Relaxed structures: K2Sn3Te5

Films of K2Sn3Te5 with (100) faces were cut to different thicknesses. Each has the bulk's composition, and bare surfaces. Indices refer to the conventional cell of the ordered crystal (C2/m). The in-plane lattice was held at the bulk's, and all atoms relaxed.

K2Sn3Te5 (C2/m), relaxed in PBEsol:
{"group": "C2/m", "cell": {"a": 16.493, "b": 4.506, "c": 11.689, "beta": 124.6}, "sites": [["K", "4i", 0.1672, 0, 0.7592], ["Sn", "2a", 0, 0, 0], ["Sn", "4i", 0.0836, 0.5, 0.3384], ["Te", "2d", 0, 0.5, 0.5], ["Te", "4i", 0.0978, 0.5, 0.9323], ["Te", "4i", 0.184, 0, 0.3113]]}

K2Sn3Te5 (C2/m), relaxed in r2SCAN:
{"group": "C2/m", "cell": {"a": 16.673, "b": 4.518, "c": 11.936, "beta": 122.76}, "sites": [["K", "4i", 0.1709, 0, 0.7537], ["Sn", "2a", 0, 0, 0], ["Sn", "4i", 0.0712, 0.5, 0.3245], ["Te", "2d", 0, 0.5, 0.5], ["Te", "4i", 0.101, 0.5, 0.9314], ["Te", "4i", 0.1747, 0, 0.3044]]}

The (100) surface of K2Sn3Te5 (C2/m), 6.8 Å film, relaxed in HSE06:
10
Lattice="11.9381 0 0 0 4.5048 0 0 0 17.9955" pbc="T T F"
Te 6.851 2.252 6.567
K 0.454 2.252 6.92
Te 3.084 0 7.542
Sn 7.951 0 8.02
Te 10.751 0 8.998
Sn 4.782 2.252 8.998
Sn 1.613 0 9.976
Te 6.48 0 10.454
K 9.11 2.252 11.075
Te 2.712 2.252 11.429

The (100) surface of K2Sn3Te5 (C2/m), 6.8 Å film, relaxed in PBEsol:
10
Lattice="11.6887 0 0 0 4.5062 0 0 0 17.9955" pbc="T T F"
Te 6.656 2.253 6.562
K 0.461 2.253 6.976
Te 3.062 0 7.53
Sn 7.755 0 8.008
Te 10.526 0 8.998
Sn 4.682 2.253 8.998
Sn 1.609 0 9.987
Te 6.302 0 10.466
K 8.903 2.253 11.019
Te 2.708 2.253 11.434

The (100) surface of K2Sn3Te5 (C2/m), 6.8 Å film, relaxed in r2SCAN:
10
Lattice="11.9332 0 0 0 4.5178 0 0 0 17.9955" pbc="T T F"
Te 6.843 2.259 6.557
K 0.455 2.259 6.93
Te 3.089 0 7.529
Sn 7.943 0 8.021
Te 10.746 0 8.998
Sn 4.78 2.259 8.998
Sn 1.616 0 9.975
Te 6.47 0 10.467
K 9.105 2.259 11.066
Te 2.716 2.259 11.438

The (100) surface of K2Sn3Te5 (C2/m), 13.6 Å film, relaxed in HSE06:
20
Lattice="11.9381 0 0 0 4.5048 0 0 0 24.783" pbc="T T F"
Te 7.065 2.252 6.311
K 0.357 2.252 6.769
Te 2.901 0 7.607
Sn 7.896 0 7.847
Te 10.499 0 8.641
Sn 4.706 2.252 8.822
Sn 1.56 0 10.187
Te 6.482 0 10.219
K 9.304 2.252 11.168
Te 3.098 2.252 11.39
Te 11.247 0 13.393
K 5.041 0 13.615
Sn 0.847 2.252 14.596
Te 7.864 2.252 14.564
Sn 9.639 0 15.961
Te 3.846 2.252 16.142
Sn 6.45 2.252 16.936
Te 11.445 2.252 17.176
K 2.05 0 18.014
Te 7.281 0 18.472

The (100) surface of K2Sn3Te5 (C2/m), 13.6 Å film, relaxed in PBEsol:
20
Lattice="11.6887 0 0 0 4.5062 0 0 0 24.783" pbc="T T F"
Te 6.724 2.253 6.531
K 0.514 2.253 6.936
Te 3.028 0 7.704
Sn 7.742 0 7.977
Te 10.411 0 8.777
Sn 4.697 2.253 9.032
Sn 1.504 0 10.207
Te 6.423 0 10.437
K 9.17 2.253 11.192
Te 2.88 2.253 11.53
Te 11.165 0 13.253
K 4.876 0 13.591
Te 7.623 2.253 14.346
Sn 0.853 2.253 14.576
Sn 9.349 0 15.751
Te 3.635 2.253 16.006
Sn 6.304 2.253 16.806
Te 11.018 2.253 17.079
K 1.843 0 17.848
Te 7.322 0 18.252

The (100) surface of K2Sn3Te5 (C2/m), 13.6 Å film, relaxed in r2SCAN:
20
Lattice="11.9332 0 0 0 4.5178 0 0 0 24.783" pbc="T T F"
Te 7.021 2.259 6.377
K 0.446 2.259 6.812
Te 3.006 0 7.614
Sn 7.92 0 7.891
Te 10.552 0 8.665
Sn 4.767 2.259 8.897
Sn 1.575 0 10.162
Te 6.546 0 10.309
K 9.342 2.259 11.183
Te 3.053 2.259 11.434
Te 11.286 0 13.349
K 4.997 0 13.6
Te 7.794 2.259 14.474
Sn 0.831 2.259 14.621
Sn 9.573 0 15.886
Te 3.787 2.259 16.118
Sn 6.419 2.259 16.892
Te 11.334 2.259 17.169
K 1.96 0 17.971
Te 7.318 0 18.406

The (100) surface of K2Sn3Te5 (C2/m), 20.4 Å film, relaxed in HSE06:
30
Lattice="11.9381 0 0 0 4.5048 0 0 0 31.5705" pbc="T T F"
Te 7.371 2.252 6.106
K 0.41 2.252 6.647
Te 3.005 0 7.368
Sn 8.1 0 7.693
Sn 4.846 2.252 8.55
Te 10.664 0 8.638
Sn 1.729 0 9.963
Te 6.573 0 9.995
Te 3.285 2.252 11.119
K 9.338 2.252 11.085
Te 11.629 0 13.34
K 5.059 0 13.384
Te 7.828 2.252 14.383
Sn 0.859 2.252 14.784
Sn 9.564 0 15.785
Te 3.595 2.252 15.785
Sn 6.33 2.252 16.786
Te 11.299 2.252 17.188
K 2.13 0 18.186
Te 7.498 0 18.23
Te 3.904 2.252 20.451
K 9.789 2.252 20.485
Te 0.616 0 21.576
Sn 5.46 0 21.608
Te 8.464 0 22.933
Sn 2.343 2.252 23.021
Sn 11.027 0 23.878
Te 4.184 0 24.203
K 6.779 2.252 24.924
Te 11.756 2.252 25.465

The (100) surface of K2Sn3Te5 (C2/m), 20.4 Å film, relaxed in PBEsol:
30
Lattice="11.6887 0 0 0 4.5062 0 0 0 31.5705" pbc="T T F"
Te 6.828 2.253 6.499
K 0.534 2.253 6.94
Te 3.085 0 7.623
Sn 7.838 0 7.959
Te 10.495 0 8.858
Sn 4.755 2.253 8.967
Sn 1.6 0 10.126
Te 6.453 0 10.39
K 9.156 2.253 11.249
Te 2.933 2.253 11.468
Te 11.303 0 13.287
K 4.965 0 13.53
Te 7.647 2.253 14.438
Sn 0.846 2.253 14.672
Sn 9.364 0 15.785
Te 3.519 2.253 15.785
Sn 6.193 2.253 16.899
Te 11.081 2.253 17.132
K 2.074 0 18.041
Te 7.424 0 18.284
Te 4.106 2.253 20.102
K 9.572 2.253 20.322
Te 0.586 0 21.181
Sn 5.439 0 21.444
Sn 2.284 2.253 22.603
Te 8.233 0 22.713
Sn 10.89 0 23.611
Te 3.954 0 23.947
K 6.505 2.253 24.63
Te 0.211 2.253 25.072

The (100) surface of K2Sn3Te5 (C2/m), 20.4 Å film, relaxed in r2SCAN:
30
Lattice="11.9332 0 0 0 4.5178 0 0 0 31.5705" pbc="T T F"
Te 7.245 2.259 6.235
K 0.51 2.259 6.725
Te 3.117 0 7.423
Sn 8.087 0 7.784
Te 10.699 0 8.673
Sn 4.889 2.259 8.711
Sn 1.722 0 9.974
Te 6.632 0 10.159
K 9.397 2.259 11.146
Te 3.185 2.259 11.239
Te 11.605 0 13.316
K 5.064 0 13.413
Te 7.811 2.259 14.387
Sn 0.865 2.259 14.758
Sn 9.56 0 15.785
Te 3.593 2.259 15.785
Sn 6.321 2.259 16.812
Te 11.308 2.259 17.184
K 2.122 0 18.157
Te 7.514 0 18.255
Te 4.001 2.259 20.331
K 9.722 2.259 20.424
Te 0.554 0 21.412
Sn 5.464 0 21.596
Te 8.42 0 22.897
Sn 2.297 2.259 22.859
Sn 11.032 0 23.786
Te 4.069 0 24.147
K 6.676 2.259 24.845
Te 11.874 2.259 25.335
